BaSr2Ca4 (P3m1)

The starting structure is a calculated one from the Alexandria database (agm005833218).

Method
We optimised the atoms and lattice with plane-wave r2SCAN in our DFT code, keeping the symmetry. We then ran the hybrid HSE06 (our DFT code) on the result. For comparison we relaxed it with PBEsol (our DFT code) and the machine-learned potential PET-MAD-S 1.6.

Computing times, on virtual CPUs of a shared AMD EPYC server
Method | k-points | One run
r2SCAN (our DFT code) | 10×10×2 | 71 s on 1 CPU
r2SCAN (VASP) | 10×10×2 | not given
PBEsol (our DFT code) | 10×10×2 | 44 s on 1 CPU
r2SCAN+SOC (our DFT code) | 10×10×2 | 85 s on 2 CPUs
HISS (our DFT code) | 10×10×2 | 51 s on 8 CPUs
HSE06 (our DFT code) | 10×10×2 | 96 s on 8 CPUs
PET-MAD-S 1.6 | n/a | under 1 s on 1 CPU
One run is the wall time to compute the 7-atom cell from scratch, at fixed geometry with those k-points, plus any analysis of its bands, orbitals and charges, which differs between methods.

HSE06 tends to make a metal's bands too wide and its moments too large, so a GGA is often nearer to measurement. The density of states is a broadened average over interpolated bands, and can be 20% or more from the value at the Fermi level itself.

Structure
Trigonal, P3m1 (No. 156), with a = 4.102 Å, c = 23.834 Å
Ca 1b (1/3, 2/3, 0.8517), 1b (1/3, 2/3, 0.1470), 1c (2/3, 1/3, 0.5654), 1c (2/3, 1/3, 0.2799)
Sr 1a (0, 0, 0.7087), 1a (0, 0, 0.4221)
Ba 1a (0, 0, 0.0003)

Properties
Property | r2SCAN | HSE06 | PBEsol | PET-MAD-S 1.6
Formation energy (eV/atom) | 0.040 | n/a | 0.030 | 0.037
Volume per atom (Å³) | 49.62 | n/a | 45.86 | 49.51
Bulk modulus (GPa) | n/a | n/a | 14 | 13
Density of states at E_F (states/eV per atom) | 1.22 | 0.97 | 1.35 | n/a
Shear modulus (GPa) | n/a | n/a | 7 | 8
Debye temperature from elasticity (K) | n/a | n/a | 160 | 169
Highest phonon at Γ (cm⁻¹) | n/a | n/a | 142 | 142

It has no band gap in r2SCAN. It has none in HISS or HSE06 either.

Stability
At 0 K, PBEsol finds no imaginary vibration at the zone centre. In r2SCAN it is unstable against its elements.